Relaxed structures: BaAl2O4

A uniaxial stress strained BaAl2O4 along [001]. Positive strain is tensile. Indices refer to the conventional cell of the ordered crystal (C2). On the hexagonal axes of the simpler crystal in which Al and Ba aren't told apart, [001] is of the type <0001>. The atoms and the rest of the lattice relaxed, so that the only stress is the imposed one.

BaAl2O4 (C2), -1.2% uniaxial strain along [001], relaxed in PBEsol (our DFT code) (doubtful):
{"group": "C2", "cell": {"a": 9.043, "b": 5.213, "c": 8.765, "beta": 91.5}, "sites": [["Al", "4c", 0.1654, 0.5062, 0.0535], ["Al", "4c", 0.1668, 0.4825, 0.446], ["Ba", "4c", 0.0039, 0.9987, 0.7474], ["O", "2a", 0, 0.667, 0], ["O", "2b", 0, 0.3416, 0.5], ["O", "4c", 0.1647, 0.4369, 0.2486], ["O", "4c", 0.1768, 0.8141, 0.4838], ["O", "4c", 0.1797, 0.2068, 0.9649]]}

BaAl2O4 (C2), -2.4% uniaxial strain along [001], relaxed in PBEsol (our DFT code) (doubtful):
{"group": "C2", "cell": {"a": 9.107, "b": 5.22, "c": 8.659, "beta": 91.88}, "sites": [["Al", "4c", 0.1654, 0.5141, 0.0531], ["Al", "4c", 0.1668, 0.4756, 0.4455], ["Ba", "4c", 0.0075, 0.9964, 0.7452], ["O", "2a", 0, 0.6743, 0], ["O", "2b", 0, 0.3401, 0.5], ["O", "4c", 0.1645, 0.4183, 0.2466], ["O", "4c", 0.1782, 0.8078, 0.4806], ["O", "4c", 0.1862, 0.2302, 0.9492]]}

BaAl2O4 (C2), -2.4% uniaxial strain along [001], relaxed in r2SCAN (our DFT code) (doubtful):
{"group": "C2", "cell": {"a": 9.084, "b": 5.25, "c": 8.68, "beta": 91.07}, "sites": [["Al", "4c", 0.1658, 0.502, 0.0527], ["Al", "4c", 0.167, 0.4866, 0.4471], ["Ba", "4c", 0.0017, 0.9992, 0.7489], ["O", "2a", 0, 0.6549, 0], ["O", "2b", 0, 0.3499, 0.5], ["O", "4c", 0.1658, 0.4473, 0.2492], ["O", "4c", 0.1793, 0.8143, 0.4855], ["O", "4c", 0.1805, 0.1976, 0.9739]]}

BaAl2O4 (C2), -3.6% uniaxial strain along [001], relaxed in PBEsol (our DFT code) (doubtful):
{"group": "C2", "cell": {"a": 9.151, "b": 5.23, "c": 8.552, "beta": 91.96}, "sites": [["Al", "4c", 0.1658, 0.5178, 0.0524], ["Al", "4c", 0.1671, 0.4727, 0.4455], ["Ba", "4c", 0.009, 0.9959, 0.7445], ["O", "2a", 0, 0.6758, 0], ["O", "2b", 0, 0.3408, 0.5], ["O", "4c", 0.1655, 0.4078, 0.2453], ["O", "4c", 0.179, 0.8051, 0.4783], ["O", "4c", 0.1903, 0.2418, 0.9412]]}

BaAl2O4 (C2), -3.6% uniaxial strain along [001], relaxed in r2SCAN (our DFT code) (doubtful):
{"group": "C2", "cell": {"a": 9.16, "b": 5.257, "c": 8.574, "beta": 91.71}, "sites": [["Al", "4c", 0.1657, 0.514, 0.0527], ["Al", "4c", 0.167, 0.476, 0.4459], ["Ba", "4c", 0.0065, 0.9963, 0.746], ["O", "2a", 0, 0.6667, 0], ["O", "2b", 0, 0.3475, 0.5], ["O", "4c", 0.1654, 0.4184, 0.2466], ["O", "4c", 0.1814, 0.8048, 0.48], ["O", "4c", 0.1898, 0.2328, 0.9495]]}

BaAl2O4 (C2), -3.6% uniaxial strain along [001], relaxed in SCAN+rVV10 (VASP) (doubtful):
{"group": "C2", "cell": {"a": 9.116, "b": 5.237, "c": 8.552, "beta": 91.62}, "sites": [["Al", "4c", 0.1658, 0.515, 0.0526], ["Al", "4c", 0.1671, 0.4753, 0.4458], ["Ba", "4c", 0.0064, 0.9955, 0.7457], ["O", "2a", 0, 0.6688, 0], ["O", "2b", 0, 0.3455, 0.5], ["O", "4c", 0.1657, 0.4173, 0.2463], ["O", "4c", 0.1807, 0.8046, 0.4803], ["O", "4c", 0.1895, 0.2346, 0.9481]]}

BaAl2O4 (C2), -3.6% uniaxial strain along [001], other dimensions held, relaxed in PBEsol (our DFT code) (doubtful):
{"group": "C2", "cell": {"a": 8.984, "b": 5.189, "c": 8.552, "beta": 90.57}, "sites": [["Al", "4c", 0.1662, 0.5202, 0.0524], ["Al", "4c", 0.1677, 0.4711, 0.4453], ["Ba", "4c", 0.0064, 0.9939, 0.745], ["O", "2a", 0, 0.6817, 0], ["O", "2b", 0, 0.3304, 0.5], ["O", "4c", 0.1672, 0.4098, 0.245], ["O", "4c", 0.1766, 0.8041, 0.4809], ["O", "4c", 0.1876, 0.2443, 0.9398]]}

BaAl2O4 (C2), -3.6% uniaxial strain along [001], other dimensions held, relaxed in SCAN+rVV10 (VASP) (doubtful):
{"group": "C2", "cell": {"a": 8.968, "b": 5.181, "c": 8.552, "beta": 90.01}, "sites": [["Al", "4c", 0.1659, 0.4823, 0.9474], ["Al", "4c", 0.1676, 0.5266, 0.5545], ["Ba", "4c", 0.004, 0.0066, 0.2539], ["O", "2a", 0, 0.3251, 0], ["O", "2b", 0, 0.6659, 0.5], ["O", "4c", 0.1664, 0.5803, 0.754], ["O", "4c", 0.1783, 0.196, 0.5167], ["O", "4c", 0.1867, 0.7632, 0.0533]]}
